Relaxed structures: Pt2SeS

A uniaxial stress strained Pt2SeS along [100]. Positive strain is tensile. Indices refer to the conventional cell of the ordered crystal (Fmmm). On the tetragonal axes of the simpler crystal in which Se and S aren't told apart, [100] is of the type <100>. The atoms and the rest of the lattice relaxed, so that the only stress is the imposed one.

Pt2SeS (Fmmm), relaxed in HSE06 (our DFT code):
{"group": "Fmmm", "cell": {"a": 7.189, "b": 7.191, "c": 12.444}, "sites": [["Pt", "8c", 0, 0.25, 0.25], ["Pt", "8g", 0.2404, 0, 0.5], ["S", "8i", 0, 0, 0.3726], ["Se", "8i", 0, 0, 0.1227]]}

Pt2SeS (Fmmm), relaxed in OFR2 (VASP):
{"group": "Fmmm", "cell": {"a": 7.126, "b": 7.13, "c": 12.557}, "sites": [["Pt", "8c", 0, 0.25, 0.25], ["Pt", "8g", 0.2399, 0, 0], ["S", "8i", 0, 0, 0.1275], ["Se", "8i", 0, 0, 0.3773]]}

Pt2SeS (Fmmm), relaxed in rev-vdW-DF2 (CP2K):
{"group": "Fmmm", "cell": {"a": 7.156, "b": 7.158, "c": 12.781}, "sites": [["Pt", "8c", 0, 0.25, 0.25], ["Pt", "8g", 0.2383, 0, 0], ["S", "8i", 0, 0, 0.1277], ["Se", "8i", 0, 0, 0.3776]]}

Pt2SeS (Fmmm), -0.75% uniaxial strain along [100], relaxed in HSE06 (our DFT code):
{"group": "Fmmm", "cell": {"a": 7.135, "b": 7.193, "c": 12.479}, "sites": [["Pt", "8c", 0, 0.25, 0.25], ["Pt", "8g", 0.2403, 0, 0.5], ["S", "8i", 0, 0, 0.3722], ["Se", "8i", 0, 0, 0.1231]]}

Pt2SeS (Fmmm), -0.75% uniaxial strain along [100], relaxed in PBEsol (our DFT code):
{"group": "Fmmm", "cell": {"a": 7.065, "b": 7.124, "c": 12.519}, "sites": [["Pt", "8c", 0, 0.25, 0.25], ["Pt", "8g", 0.2389, 0, 0], ["S", "8i", 0, 0, 0.1282], ["Se", "8i", 0, 0, 0.3772]]}

Pt2SeS (Fmmm), -0.75% uniaxial strain along [100], relaxed in r2SCAN (our DFT code):
{"group": "Fmmm", "cell": {"a": 7.107, "b": 7.166, "c": 12.599}, "sites": [["Pt", "8c", 0, 0.25, 0.25], ["Pt", "8g", 0.2399, 0, 0.5], ["S", "8i", 0, 0, 0.3722], ["Se", "8i", 0, 0, 0.1231]]}

Pt2SeS (Fmmm), -0.75% uniaxial strain along [100], relaxed in LDA (GPAW):
{"group": "Fmmm", "cell": {"a": 6.989, "b": 7.048, "c": 12.472}, "sites": [["Pt", "8c", 0, 0.25, 0.25], ["Pt", "8g", 0.2386, 0, 0.5], ["S", "8i", 0, 0, 0.3717], ["Se", "8i", 0, 0, 0.1227]]}

Pt2SeS (Fmmm), -0.75% uniaxial strain along [100], relaxed in OFR2 (VASP):
{"group": "Fmmm", "cell": {"a": 7.073, "b": 7.133, "c": 12.595}, "sites": [["Pt", "8c", 0, 0.25, 0.25], ["Pt", "8g", 0.2398, 0, 0.5], ["S", "8i", 0, 0, 0.3721], ["Se", "8i", 0, 0, 0.123]]}

Pt2SeS (Fmmm), -0.75% uniaxial strain along [100], relaxed in rev-vdW-DF2 (CP2K):
{"group": "Fmmm", "cell": {"a": 7.103, "b": 7.164, "c": 12.817}, "sites": [["Pt", "8c", 0, 0.25, 0.25], ["Pt", "8g", 0.2383, 0, 0], ["S", "8i", 0, 0, 0.1282], ["Se", "8i", 0, 0, 0.3773]]}

Pt2SeS (Fmmm), -1.5% uniaxial strain along [100], relaxed in HSE06 (our DFT code):
{"group": "Fmmm", "cell": {"a": 7.081, "b": 7.196, "c": 12.515}, "sites": [["Pt", "8c", 0, 0.25, 0.25], ["Pt", "8g", 0.2403, 0, 0.5], ["S", "8i", 0, 0, 0.3718], ["Se", "8i", 0, 0, 0.1235]]}

Pt2SeS (Fmmm), -1.5% uniaxial strain along [100], relaxed in PBEsol (our DFT code):
{"group": "Fmmm", "cell": {"a": 7.011, "b": 7.126, "c": 12.559}, "sites": [["Pt", "8c", 0, 0.25, 0.25], ["Pt", "8g", 0.2388, 0, 0.5], ["S", "8i", 0, 0, 0.3713], ["Se", "8i", 0, 0, 0.1231]]}

Pt2SeS (Fmmm), -1.5% uniaxial strain along [100], relaxed in r2SCAN (our DFT code):
{"group": "Fmmm", "cell": {"a": 7.053, "b": 7.169, "c": 12.636}, "sites": [["Pt", "8c", 0, 0.25, 0.25], ["Pt", "8g", 0.2398, 0, 0.5], ["S", "8i", 0, 0, 0.3717], ["Se", "8i", 0, 0, 0.1234]]}

Pt2SeS (Fmmm), -1.5% uniaxial strain along [100], relaxed in LDA (GPAW):
{"group": "Fmmm", "cell": {"a": 6.936, "b": 7.05, "c": 12.512}, "sites": [["Pt", "8c", 0, 0.25, 0.25], ["Pt", "8g", 0.2385, 0, 0], ["S", "8i", 0, 0, 0.1288], ["Se", "8i", 0, 0, 0.3769]]}

Pt2SeS (Fmmm), -1.5% uniaxial strain along [100], relaxed in OFR2 (VASP):
{"group": "Fmmm", "cell": {"a": 7.019, "b": 7.136, "c": 12.633}, "sites": [["Pt", "8c", 0, 0.25, 0.25], ["Pt", "8g", 0.2397, 0, 0.5], ["S", "8i", 0, 0, 0.3716], ["Se", "8i", 0, 0, 0.1234]]}

Pt2SeS (Fmmm), -1.5% uniaxial strain along [100], relaxed in rev-vdW-DF2 (CP2K):
{"group": "Fmmm", "cell": {"a": 7.049, "b": 7.167, "c": 12.855}, "sites": [["Pt", "8c", 0, 0.25, 0.25], ["Pt", "8g", 0.2381, 0, 0], ["S", "8i", 0, 0, 0.1286], ["Se", "8i", 0, 0, 0.3769]]}

Pt2SeS (Fmmm), -2.25% uniaxial strain along [100], relaxed in HSE06 (our DFT code):
{"group": "Fmmm", "cell": {"a": 7.027, "b": 7.198, "c": 12.552}, "sites": [["Pt", "8c", 0, 0.25, 0.25], ["Pt", "8g", 0.2402, 0, 0], ["S", "8i", 0, 0, 0.1287], ["Se", "8i", 0, 0, 0.3762]]}

Pt2SeS (Fmmm), -2.25% uniaxial strain along [100], relaxed in PBEsol (our DFT code):
{"group": "Fmmm", "cell": {"a": 6.958, "b": 7.129, "c": 12.6}, "sites": [["Pt", "8c", 0, 0.25, 0.25], ["Pt", "8g", 0.2386, 0, 0.5], ["S", "8i", 0, 0, 0.3707], ["Se", "8i", 0, 0, 0.1235]]}

Pt2SeS (Fmmm), -2.25% uniaxial strain along [100], relaxed in r2SCAN (our DFT code):
{"group": "Fmmm", "cell": {"a": 6.999, "b": 7.171, "c": 12.674}, "sites": [["Pt", "8c", 0, 0.25, 0.25], ["Pt", "8g", 0.2397, 0, 0.5], ["S", "8i", 0, 0, 0.3713], ["Se", "8i", 0, 0, 0.1238]]}

Pt2SeS (Fmmm), -2.25% uniaxial strain along [100], relaxed in LDA (GPAW):
{"group": "Fmmm", "cell": {"a": 6.883, "b": 7.053, "c": 12.553}, "sites": [["Pt", "8c", 0, 0.25, 0.25], ["Pt", "8g", 0.2383, 0, 0.5], ["S", "8i", 0, 0, 0.3707], ["Se", "8i", 0, 0, 0.1234]]}

Pt2SeS (Fmmm), -2.25% uniaxial strain along [100], relaxed in OFR2 (VASP):
{"group": "Fmmm", "cell": {"a": 6.966, "b": 7.138, "c": 12.672}, "sites": [["Pt", "8c", 0, 0.25, 0.25], ["Pt", "8g", 0.2396, 0, 0.5], ["S", "8i", 0, 0, 0.3711], ["Se", "8i", 0, 0, 0.1237]]}

Pt2SeS (Fmmm), -2.25% uniaxial strain along [100], relaxed in rev-vdW-DF2 (CP2K):
{"group": "Fmmm", "cell": {"a": 6.995, "b": 7.17, "c": 12.895}, "sites": [["Pt", "8c", 0, 0.25, 0.25], ["Pt", "8g", 0.238, 0, 0.5], ["S", "8i", 0, 0, 0.3709], ["Se", "8i", 0, 0, 0.1234]]}

Pt2SeS (Fmmm), -2.25% uniaxial strain along [100], other dimensions held, relaxed in HSE06 (our DFT code):
{"group": "Fmmm", "cell": {"a": 7.027, "b": 7.191, "c": 12.444}, "sites": [["Pt", "8c", 0, 0.25, 0.25], ["Pt", "8g", 0.2401, 0, 0.5], ["S", "8i", 0, 0, 0.3713], ["Se", "8i", 0, 0, 0.1238]]}

Pt2SeS (Fmmm), -2.25% uniaxial strain along [100], other dimensions held, relaxed in PBEsol (our DFT code):
{"group": "Fmmm", "cell": {"a": 6.958, "b": 7.122, "c": 12.481}, "sites": [["Pt", "8c", 0, 0.25, 0.25], ["Pt", "8g", 0.2386, 0, 0], ["S", "8i", 0, 0, 0.1292], ["Se", "8i", 0, 0, 0.3766]]}

Pt2SeS (Fmmm), -2.25% uniaxial strain along [100], other dimensions held, relaxed in r2SCAN (our DFT code):
{"group": "Fmmm", "cell": {"a": 6.999, "b": 7.163, "c": 12.563}, "sites": [["Pt", "8c", 0, 0.25, 0.25], ["Pt", "8g", 0.2396, 0, 0.5], ["S", "8i", 0, 0, 0.3713], ["Se", "8i", 0, 0, 0.1237]]}

Pt2SeS (Fmmm), -2.25% uniaxial strain along [100], other dimensions held, relaxed in LDA (GPAW):
{"group": "Fmmm", "cell": {"a": 6.883, "b": 7.045, "c": 12.433}, "sites": [["Pt", "8c", 0, 0.25, 0.25], ["Pt", "8g", 0.2383, 0, 0.5], ["S", "8i", 0, 0, 0.3707], ["Se", "8i", 0, 0, 0.1234]]}

Pt2SeS (Fmmm), -2.25% uniaxial strain along [100], other dimensions held, relaxed in OFR2 (VASP):
{"group": "Fmmm", "cell": {"a": 6.966, "b": 7.13, "c": 12.557}, "sites": [["Pt", "8c", 0, 0.25, 0.25], ["Pt", "8g", 0.2395, 0, 0.5], ["S", "8i", 0, 0, 0.3711], ["Se", "8i", 0, 0, 0.1237]]}

Pt2SeS (Fmmm), -2.25% uniaxial strain along [100], other dimensions held, relaxed in rev-vdW-DF2 (CP2K):
{"group": "Fmmm", "cell": {"a": 6.995, "b": 7.158, "c": 12.781}, "sites": [["Pt", "8c", 0, 0.25, 0.25], ["Pt", "8g", 0.2378, 0, 0.5], ["S", "8i", 0, 0, 0.3709], ["Se", "8i", 0, 0, 0.1233]]}
